Relaxed structures: In2GaAl2Sb5

Biaxial strain was applied to In2GaAl2Sb5 in the (001) plane. Positive strain is tensile. Indices refer to the conventional cell of the ordered crystal (Cm). The atoms and the rest of the lattice relaxed, so that the only stress is the imposed one.

In2GaAl2Sb5 (Cm), relaxed in rSCAN (VASP):
{"group": "Cm", "cell": {"a": 14.813, "b": 4.469, "c": 10.954, "beta": 119.47}, "sites": [["Al", "2a", 0.2948, 0.5, 0.1898], ["Al", "2a", 0.4987, 0.5, 0.9993], ["Ga", "2a", 0.2046, 0, 0.8094], ["In", "2a", 0.0986, 0.5, 0.3993], ["In", "2a", 0.4034, 0, 0.6031], ["Sb", "2a", 0.1126, 0.5, 0.6663], ["Sb", "2a", 0.1961, 0, 0.0483], ["Sb", "2a", 0.3009, 0.5, 0.4373], ["Sb", "2a", 0.4004, 0, 0.8596], ["Sb", "2a", 0.4899, 0.5, 0.2375]]}

In2GaAl2Sb5 (Cm), relaxed in vdW-DF2 (SIESTA):
{"group": "Cm", "cell": {"a": 15.467, "b": 4.666, "c": 11.446, "beta": 119.43}, "sites": [["Al", "2a", 0.0007, 0, 0.9999], ["Al", "2a", 0.2056, 0, 0.81], ["Ga", "2a", 0.2944, 0.5, 0.1891], ["In", "2a", 0.0968, 0.5, 0.3975], ["In", "2a", 0.4025, 0, 0.6028], ["Sb", "2a", 0.0118, 0, 0.7645], ["Sb", "2a", 0.0974, 0.5, 0.1388], ["Sb", "2a", 0.1996, 0, 0.5638], ["Sb", "2a", 0.3037, 0.5, 0.9492], ["Sb", "2a", 0.3874, 0, 0.3347]]}

In2GaAl2Sb5 (Cm), -1.5% biaxial strain in the (001) plane, relaxed in r2SCAN (VASP):
{"group": "Cm", "cell": {"a": 14.588, "b": 4.4, "c": 10.974, "beta": 118.43}, "sites": [["Al", "2a", 0.2946, 0.5, 0.19], ["Al", "2a", 0.4986, 0.5, 0.9996], ["Ga", "2a", 0.2044, 0, 0.8098], ["In", "2a", 0.0982, 0.5, 0.4003], ["In", "2a", 0.4028, 0, 0.6033], ["Sb", "2a", 0.1129, 0.5, 0.6662], ["Sb", "2a", 0.1964, 0, 0.0477], ["Sb", "2a", 0.3012, 0.5, 0.4366], ["Sb", "2a", 0.4006, 0, 0.8591], ["Sb", "2a", 0.4905, 0.5, 0.2373]]}

In2GaAl2Sb5 (Cm), -1.5% biaxial strain in the (001) plane, relaxed in PBEsol (GPAW):
{"group": "Cm", "cell": {"a": 14.494, "b": 4.375, "c": 10.902, "beta": 118.45}, "sites": [["Al", "2a", 0.0012, 0, 0.0004], ["Al", "2a", 0.2053, 0, 0.8097], ["Ga", "2a", 0.296, 0.5, 0.1908], ["In", "2a", 0.0974, 0.5, 0.3967], ["In", "2a", 0.4018, 0, 0.5996], ["Sb", "2a", 0.009, 0, 0.762], ["Sb", "2a", 0.0994, 0.5, 0.1412], ["Sb", "2a", 0.1987, 0, 0.5627], ["Sb", "2a", 0.3034, 0.5, 0.9523], ["Sb", "2a", 0.3878, 0, 0.3346]]}

In2GaAl2Sb5 (Cm), -1.5% biaxial strain in the (001) plane, relaxed in rSCAN (VASP):
{"group": "Cm", "cell": {"a": 14.591, "b": 4.401, "c": 10.976, "beta": 118.45}, "sites": [["Al", "2a", 0.0016, 0, 0.0007], ["Al", "2a", 0.2052, 0, 0.8099], ["Ga", "2a", 0.2963, 0.5, 0.1899], ["In", "2a", 0.0969, 0.5, 0.3966], ["In", "2a", 0.4016, 0, 0.5998], ["Sb", "2a", 0.0094, 0, 0.7628], ["Sb", "2a", 0.0998, 0.5, 0.1411], ["Sb", "2a", 0.1985, 0, 0.5634], ["Sb", "2a", 0.3037, 0.5, 0.9518], ["Sb", "2a", 0.3871, 0, 0.334]]}

In2GaAl2Sb5 (Cm), -1.5% biaxial strain in the (001) plane, relaxed in vdW-DF2 (SIESTA):
{"group": "Cm", "cell": {"a": 15.236, "b": 4.597, "c": 11.462, "beta": 118.47}, "sites": [["Al", "2a", 0.001, 0, 0.9998], ["Al", "2a", 0.2058, 0, 0.8098], ["Ga", "2a", 0.2945, 0.5, 0.1885], ["In", "2a", 0.0971, 0.5, 0.3972], ["In", "2a", 0.4027, 0, 0.602], ["Sb", "2a", 0.0114, 0, 0.7647], ["Sb", "2a", 0.0974, 0.5, 0.1393], ["Sb", "2a", 0.1992, 0, 0.5643], ["Sb", "2a", 0.3036, 0.5, 0.9496], ["Sb", "2a", 0.3871, 0, 0.3348]]}

In2GaAl2Sb5 (Cm), -3% biaxial strain in the (001) plane, relaxed in r2SCAN (VASP):
{"group": "Cm", "cell": {"a": 14.366, "b": 4.333, "c": 11.006, "beta": 117.42}, "sites": [["Al", "2a", 0.2943, 0.5, 0.1902], ["Al", "2a", 0.4984, 0.5, 0], ["Ga", "2a", 0.204, 0, 0.8101], ["In", "2a", 0.0978, 0.5, 0.4014], ["In", "2a", 0.4021, 0, 0.6037], ["Sb", "2a", 0.1132, 0.5, 0.666], ["Sb", "2a", 0.1966, 0, 0.0471], ["Sb", "2a", 0.3017, 0.5, 0.4359], ["Sb", "2a", 0.4009, 0, 0.8586], ["Sb", "2a", 0.491, 0.5, 0.2371]]}

In2GaAl2Sb5 (Cm), -3% biaxial strain in the (001) plane, relaxed in PBEsol (GPAW):
{"group": "Cm", "cell": {"a": 14.273, "b": 4.308, "c": 10.938, "beta": 117.39}, "sites": [["Al", "2a", 0.0016, 0, 0.9999], ["Al", "2a", 0.2056, 0, 0.8094], ["Ga", "2a", 0.2965, 0.5, 0.1906], ["In", "2a", 0.0981, 0.5, 0.3963], ["In", "2a", 0.4021, 0, 0.5985], ["Sb", "2a", 0.0083, 0, 0.7622], ["Sb", "2a", 0.0991, 0.5, 0.1418], ["Sb", "2a", 0.1981, 0, 0.5634], ["Sb", "2a", 0.3031, 0.5, 0.9528], ["Sb", "2a", 0.3875, 0, 0.335]]}

In2GaAl2Sb5 (Cm), -3% biaxial strain in the (001) plane, relaxed in rSCAN (VASP):
{"group": "Cm", "cell": {"a": 14.368, "b": 4.334, "c": 11.008, "beta": 117.46}, "sites": [["Al", "2a", 0.0017, 0, 0.0003], ["Al", "2a", 0.2053, 0, 0.8096], ["Ga", "2a", 0.2968, 0.5, 0.1899], ["In", "2a", 0.0978, 0.5, 0.3962], ["In", "2a", 0.402, 0, 0.5986], ["Sb", "2a", 0.0087, 0, 0.763], ["Sb", "2a", 0.0995, 0.5, 0.1415], ["Sb", "2a", 0.198, 0, 0.5641], ["Sb", "2a", 0.3033, 0.5, 0.9524], ["Sb", "2a", 0.3869, 0, 0.3343]]}

In2GaAl2Sb5 (Cm), -3% biaxial strain in the (001) plane, relaxed in vdW-DF2 (SIESTA):
{"group": "Cm", "cell": {"a": 15.004, "b": 4.527, "c": 11.487, "beta": 117.5}, "sites": [["Al", "2a", 0.2938, 0.5, 0.1903], ["Al", "2a", 0.4987, 0.5, 0.0004], ["Ga", "2a", 0.205, 0, 0.8116], ["In", "2a", 0.0971, 0.5, 0.3988], ["In", "2a", 0.4024, 0, 0.6035], ["Sb", "2a", 0.1133, 0.5, 0.665], ["Sb", "2a", 0.1964, 0, 0.0499], ["Sb", "2a", 0.3015, 0.5, 0.4353], ["Sb", "2a", 0.4027, 0, 0.8603], ["Sb", "2a", 0.489, 0.5, 0.235]]}

In2GaAl2Sb5 (Cm), -4.5% biaxial strain in the (001) plane, relaxed in r2SCAN (VASP):
{"group": "Cm", "cell": {"a": 14.144, "b": 4.266, "c": 11.048, "beta": 116.43}, "sites": [["Al", "2a", 0.002, 0, 0.9996], ["Al", "2a", 0.206, 0, 0.8094], ["Ga", "2a", 0.2967, 0.5, 0.1896], ["In", "2a", 0.0987, 0.5, 0.3959], ["In", "2a", 0.4025, 0, 0.5976], ["Sb", "2a", 0.0083, 0, 0.7632], ["Sb", "2a", 0.0989, 0.5, 0.142], ["Sb", "2a", 0.1975, 0, 0.5649], ["Sb", "2a", 0.3031, 0.5, 0.9534], ["Sb", "2a", 0.3865, 0, 0.3344]]}

In2GaAl2Sb5 (Cm), -4.5% biaxial strain in the (001) plane, relaxed in PBEsol (GPAW):
{"group": "Cm", "cell": {"a": 14.053, "b": 4.242, "c": 10.985, "beta": 116.37}, "sites": [["Al", "2a", 0.002, 0, 0.9994], ["Al", "2a", 0.2059, 0, 0.8091], ["Ga", "2a", 0.297, 0.5, 0.1902], ["In", "2a", 0.0989, 0.5, 0.3959], ["In", "2a", 0.4025, 0, 0.5974], ["Sb", "2a", 0.0077, 0, 0.7624], ["Sb", "2a", 0.0988, 0.5, 0.1425], ["Sb", "2a", 0.1974, 0, 0.5642], ["Sb", "2a", 0.3028, 0.5, 0.9535], ["Sb", "2a", 0.3871, 0, 0.3355]]}

In2GaAl2Sb5 (Cm), -4.5% biaxial strain in the (001) plane, relaxed in rSCAN (VASP):
{"group": "Cm", "cell": {"a": 14.146, "b": 4.267, "c": 11.048, "beta": 116.46}, "sites": [["Al", "2a", 0.0017, 0, 0.9994], ["Al", "2a", 0.2058, 0, 0.8095], ["Ga", "2a", 0.2971, 0.5, 0.1904], ["In", "2a", 0.0989, 0.5, 0.3956], ["In", "2a", 0.4024, 0, 0.5973], ["Sb", "2a", 0.0081, 0, 0.7631], ["Sb", "2a", 0.0989, 0.5, 0.1416], ["Sb", "2a", 0.1975, 0, 0.5648], ["Sb", "2a", 0.3029, 0.5, 0.9536], ["Sb", "2a", 0.3869, 0, 0.3348]]}

In2GaAl2Sb5 (Cm), -4.5% biaxial strain in the (001) plane, relaxed in vdW-DF2 (SIESTA):
{"group": "Cm", "cell": {"a": 14.772, "b": 4.457, "c": 11.522, "beta": 116.54}, "sites": [["Al", "2a", 0.2935, 0.5, 0.1904], ["Al", "2a", 0.4983, 0.5, 0.0007], ["Ga", "2a", 0.2045, 0, 0.8119], ["In", "2a", 0.0969, 0.5, 0.3996], ["In", "2a", 0.4018, 0, 0.604], ["Sb", "2a", 0.1137, 0.5, 0.6648], ["Sb", "2a", 0.1966, 0, 0.0494], ["Sb", "2a", 0.3022, 0.5, 0.4346], ["Sb", "2a", 0.403, 0, 0.8599], ["Sb", "2a", 0.4895, 0.5, 0.2347]]}

In2GaAl2Sb5 (Cm), -4.5% biaxial strain in the (001) plane, other dimensions held, relaxed in r2SCAN (VASP):
{"group": "Cm", "cell": {"a": 14.144, "b": 4.266, "c": 10.834, "beta": 118.35}, "sites": [["Al", "2a", 0.0014, 0, 0.9997], ["Al", "2a", 0.2057, 0, 0.8102], ["Ga", "2a", 0.2964, 0.5, 0.1898], ["In", "2a", 0.0983, 0.5, 0.3954], ["In", "2a", 0.4018, 0, 0.5973], ["Sb", "2a", 0.0087, 0, 0.7634], ["Sb", "2a", 0.0993, 0.5, 0.1414], ["Sb", "2a", 0.1981, 0, 0.5652], ["Sb", "2a", 0.3034, 0.5, 0.9537], ["Sb", "2a", 0.3868, 0, 0.3339]]}

In2GaAl2Sb5 (Cm), -4.5% biaxial strain in the (001) plane, other dimensions held, relaxed in PBEsol (GPAW):
{"group": "Cm", "cell": {"a": 14.053, "b": 4.242, "c": 10.757, "beta": 118.4}, "sites": [["Al", "2a", 0.2944, 0.5, 0.19], ["Al", "2a", 0.4987, 0.5, 0.0004], ["Ga", "2a", 0.2033, 0, 0.8098], ["In", "2a", 0.0983, 0.5, 0.4027], ["In", "2a", 0.4015, 0, 0.6046], ["Sb", "2a", 0.1125, 0.5, 0.6651], ["Sb", "2a", 0.1968, 0, 0.0465], ["Sb", "2a", 0.3019, 0.5, 0.4354], ["Sb", "2a", 0.4008, 0, 0.8583], ["Sb", "2a", 0.4918, 0.5, 0.2372]]}

In2GaAl2Sb5 (Cm), -4.5% biaxial strain in the (001) plane, other dimensions held, relaxed in rSCAN (VASP):
{"group": "Cm", "cell": {"a": 14.147, "b": 4.267, "c": 10.837, "beta": 118.34}, "sites": [["Al", "2a", 0.2945, 0.5, 0.1899], ["Al", "2a", 0.499, 0.5, 0.0002], ["Ga", "2a", 0.2039, 0, 0.8104], ["In", "2a", 0.0978, 0.5, 0.4023], ["In", "2a", 0.4014, 0, 0.6046], ["Sb", "2a", 0.1129, 0.5, 0.666], ["Sb", "2a", 0.1969, 0, 0.0467], ["Sb", "2a", 0.3016, 0.5, 0.4347], ["Sb", "2a", 0.401, 0, 0.859], ["Sb", "2a", 0.4912, 0.5, 0.2362]]}

In2GaAl2Sb5 (Cm), -4.5% biaxial strain in the (001) plane, other dimensions held, relaxed in vdW-DF2 (SIESTA):
{"group": "Cm", "cell": {"a": 14.772, "b": 4.457, "c": 11.324, "beta": 118.31}, "sites": [["Al", "2a", 0.294, 0.5, 0.1898], ["Al", "2a", 0.4987, 0.5, 0.0006], ["Ga", "2a", 0.2046, 0, 0.8118], ["In", "2a", 0.0977, 0.5, 0.4002], ["In", "2a", 0.402, 0, 0.6042], ["Sb", "2a", 0.1132, 0.5, 0.6651], ["Sb", "2a", 0.1964, 0, 0.0489], ["Sb", "2a", 0.3017, 0.5, 0.4344], ["Sb", "2a", 0.4023, 0, 0.8601], ["Sb", "2a", 0.4895, 0.5, 0.2349]]}
